Relaxed structures: Ga2Al3As4Sb

Films of Ga2Al3As4Sb with (11-20) faces were cut to different thicknesses. Each has the bulk's composition, and bare surfaces. Indices refer to the conventional cell of the ordered crystal (R3m). The in-plane lattice was held at the bulk's, and all atoms relaxed.

Ga2Al3As4Sb (R3m), relaxed in PBEsol (VASP):
{"group": "R3m", "cell": {"a": 4.08, "c": 50.06}, "sites": [["Al", "3a", 0, 0, 0.3962], ["Al", "3a", 0, 0, 0.8037], ["Al", "3a", 0, 0, 0.9981], ["As", "3a", 0, 0, 0.1527], ["As", "3a", 0, 0, 0.3471], ["As", "3a", 0, 0, 0.5509], ["As", "3a", 0, 0, 0.949], ["Ga", "3a", 0, 0, 0.2018], ["Ga", "3a", 0, 0, 0.5999], ["Sb", "3a", 0, 0, 0.7507]]}

The (11-20) surface of Ga2Al3As4Sb (R3m), 4.1 Å film, relaxed in PBEsol (VASP):
20
Lattice="16.8522 0.0002 0 -0.988 6.9977 0 0 0 15.0402" pbc="T T F"
Sb 4.131 1.562 5.998
As 11.069 0.244 6.326
As 14.039 2.92 6.331
As 7.134 4.512 6.307
As 0.141 5.646 6.304
Al 6.339 2.398 7.246
Ga 13.228 0.83 7.281
Al 16.177 3.574 7.315
Ga 9.278 5.146 7.265
Al 2.244 6.408 7.287
Al 16.671 0.075 7.725
Ga 9.772 1.647 7.775
Al 2.738 2.91 7.753
Ga 12.734 4.329 7.759
Al 5.845 5.897 7.794
As 7.628 1.014 8.733
As 0.635 2.147 8.736
As 10.575 3.743 8.715
As 13.545 6.419 8.709
Sb 3.637 5.061 9.043

The (11-20) surface of Ga2Al3As4Sb (R3m), 6.1 Å film, relaxed in PBEsol (VASP):
30
Lattice="16.8522 0.0002 0 -0.988 6.9977 0 0 0 17.0804" pbc="T T F"
Sb 3.938 1.829 6.05
As 10.911 0.38 6.314
As 13.837 3.144 6.311
As 7.065 4.58 6.307
As -0.149 5.927 6.312
Al 2.179 6.427 6.816
Ga 13.216 0.868 6.93
Al 6.415 2.302 6.921
Ga 9.356 5.087 6.938
Al 16.137 3.642 6.95
As 7.658 0.906 8.54
Ga 10.14 1.244 8.54
As 0.564 2.247 8.54
Al 3.057 2.474 8.54
As 10.616 3.705 8.54
Ga 13.085 4.021 8.54
Sb 3.65 5.067 8.54
Al 6.318 5.411 8.54
As 13.492 6.492 8.54
Al -0.887 6.778 8.54
Ga 13.216 0.868 10.15
Al 16.137 3.642 10.13
Ga 9.356 5.087 10.142
Al 6.415 2.302 10.16
Al 2.179 6.427 10.264
As 10.911 0.38 10.766
As 13.837 3.144 10.77
As 7.065 4.58 10.773
As -0.149 5.927 10.768
Sb 3.938 1.829 11.03

The (11-20) surface of Ga2Al3As4Sb (R3m), 8.2 Å film, relaxed in PBEsol (VASP):
40
Lattice="16.8522 0.0002 0 -0.988 6.9977 0 0 0 19.1205" pbc="T T F"
Sb 3.964 1.805 5.889
As 10.938 0.366 6.33
As 13.81 3.142 6.33
As 7.048 4.597 6.318
As -0.147 5.919 6.298
Al 2.145 6.507 6.891
Al 6.329 2.365 7.028
Ga 13.197 0.9 7.073
Al 16.066 3.692 7.084
Ga 9.3 5.13 7.068
Al 2.972 2.584 8.253
Ga 10.067 1.322 8.438
Al 6.219 5.519 8.443
Al -0.915 6.848 8.443
Ga 12.985 4.093 8.456
As 7.613 0.979 8.586
As 0.528 2.296 8.589
As 10.544 3.754 8.627
Sb 3.576 5.133 8.61
As 13.483 6.525 8.621
As 11.038 0.255 10.494
Sb 4.07 1.634 10.511
As 13.977 3.027 10.5
As 7.119 4.478 10.535
As 0.034 5.795 10.532
Ga 13.479 0.594 10.665
Al 6.713 2.02 10.677
Al -0.421 3.35 10.678
Ga 9.574 4.821 10.683
Al 2.478 6.083 10.868
Al 16.56 0.193 12.036
Ga 12.703 4.398 12.048
Ga 9.794 1.631 12.052
Al 5.835 5.864 12.093
Al 2.639 3.009 12.229
As 7.542 1.098 12.802
As 0.347 2.42 12.822
As 10.444 3.865 12.79
As 13.316 6.64 12.791
Sb 3.47 5.304 13.231
